Trigonal Mg3Al2O6 from first principles

The starting structure is that of Zn3In2O6 (R3m), with Zn replaced by Mg and In replaced by Al.

How was it computed?
PBEsol: plane-wave DFT (VASP), gave the structure
SevenNet-l3i5: machine-learned potential, relaxed for itself
r2SCAN: meta-GGA DFT (VASP), at the PBEsol geometry

Computing times, on virtual CPUs of a shared server
Method | k-points | One run
PBEsol (VASP) | 9×9×9 | 2 min on 1 CPU
r2SCAN (VASP) | 9×9×9 | 6.3 min on 1 CPU
SevenNet-l3i5 | n/a | under 1 s on 1 CPU
One run is the wall time to compute the 11-atom cell from scratch, at fixed geometry with those k-points, plus any analysis of its bands, orbitals and charges, which differs between methods.

In PBEsol, the valence edge lies off the points of symmetry and was only roughly located, which at times puts the hole mass 10% or more off.

Where are the atoms?
Trigonal, R3m (No. 160, hexagonal axes), with a = 3.148 Å, c = 40.418 Å
O 3a (0, 0, 0.9107), 3a (0, 0, 0.0862), 3a (0, 0, 0.1974), 3a (0, 0, 0.8174), 3a (0, 0, 0.3086), 3a (0, 0, 0.6872)
Mg 3a (0, 0, 0.2597), 3a (0, 0, 0.7360), 3a (0, 0, 0.1349)
Al 3a (0, 0, 0.9979), 3a (0, 0, 0.8640)

Mg has 4 O at 1.93 to 1.98 Å.

What does the calculation predict?
Property | PBEsol | SevenNet-l3i5 | r2SCAN
Band gap (eV) | 3.58 | n/a | 4.41
Formation energy (eV/atom) | −2.837 | −2.742 | n/a
Volume per atom (Å³) | 10.51 | 10.77 | n/a
Bulk modulus (GPa) | 161 | 155 | n/a
Harmonic-mean electron mass (m_e) | 0.343 | n/a | 0.366
Harmonic-mean hole mass (m_e) | 2.79 | n/a | 2.82
Shear modulus (GPa) | 55 | 54 | n/a
Debye temperature from elasticity (K) | 634 | 627 | n/a
Highest TO phonon at Γ (cm⁻¹) | 740 | 703 | n/a

In PBEsol the gap is indirect; the valence edge is mainly O p; the conduction edge is mainly O s and Al s. The force field rigid-ion Morse disagrees on the shear modulus, giving 31 GPa. Local-orbital PBE in the program CP2K has no result, as it failed a test of convergence.

What is known of its stability?
At 0 K, PBEsol finds no imaginary vibration at the zone centre.